Relaxed structures: AgCNS

In AgCNS, one C atom in 8 was replaced by B or Ge. All runs used one cell of 32 atoms, in which the atoms and the lattice relaxed.

AgCNS (C2/c), relaxed in PBEsol:
{"group": "C2/c", "cell": {"a": 9.179, "b": 7.819, "c": 7.799, "beta": 97.36}, "sites": [["Ag", "8f", 0.0929, 0.1396, 0.1019], ["C", "8f", 0.151, 0.4015, 0.5955], ["N", "8f", 0.0643, 0.3018, 0.5337], ["S", "8f", 0.229, 0.0435, 0.8169]]}

B substituting for C in AgCNS (C2/c), 1 in 8, relaxed in PBEsol:
32
Lattice="0.0445 7.7505 0.0024 -9.1571 -0.0508 0.1692 3.8011 -3.8529 7.6241" pbc="T T T"
N -4.025 1.568 0.328
N -8.579 5.387 0.399
C -3.28 0.788 0.788
C -7.84 4.606 0.865
Ag -8.389 1.061 0.992
Ag -3.767 4.994 0.962
S -2.25 -0.321 1.442
S -6.815 3.485 1.509
S -2.594 3.498 2.453
S -7.272 -0.361 2.585
C -1.588 4.626 3.108
Ag -5.707 4.845 3.118
C -6.227 0.744 3.227
Ag -1.236 1.068 3.183
N -0.851 5.421 3.556
N -5.483 1.532 3.675
N 0.206 2.313 4.097
N -4.475 -1.816 4.222
Ag 0.411 -1.069 4.614
B -3.703 -0.892 4.638
C 0.918 3.107 4.586
Ag -4.111 2.749 4.72
S 1.94 4.232 5.22
S -2.639 0.361 5.27
S 1.474 0.365 6.257
S -3.051 4.221 6.326
Ag 3.059 2.847 6.839
Ag -1.501 -1.026 6.857
C 2.5 -0.745 6.914
C -2.045 3.121 7.045
N 3.23 -1.526 7.395
N -1.299 2.367 7.545

B substituting for C in AgCNS (C2/c), 1 in 8, relaxed in r2SCAN (doubtful: it relaxed to a cell whose proportions differ from the given one's by over 8%):
32
Lattice="0.0363 7.8649 0.0127 -8.8732 -0.0432 0.0085 3.829 -3.904 8.085" pbc="T T T"
N -8.367 5.521 0.336
N -3.945 1.631 0.355
C -7.658 4.749 0.841
C -3.229 0.859 0.856
Ag -8.12 1.1 0.932
Ag -3.584 5.059 0.918
S -6.668 3.638 1.542
S -2.233 -0.248 1.552
S -2.356 3.609 2.445
S -6.907 -0.283 2.524
Ag -5.513 5.024 3.135
C -5.908 0.838 3.203
C -1.405 4.746 3.155
Ag -1.209 1.078 3.373
N -0.718 5.549 3.646
N -5.201 1.631 3.682
N -4.292 -1.919 4.43
N 0.22 2.304 4.423
Ag 0.516 -1.129 4.879
B -3.58 -0.965 4.88
Ag -3.872 2.84 4.882
C 0.896 3.102 4.938
S -2.572 0.29 5.567
S 1.873 4.238 5.613
S 1.626 0.292 6.527
S -2.735 4.221 6.547
Ag -1.372 -1.061 7.188
C 2.617 -0.814 7.236
Ag 3.068 2.895 7.235
C -1.765 3.113 7.286
N 3.319 -1.581 7.76
N -1.055 2.356 7.815
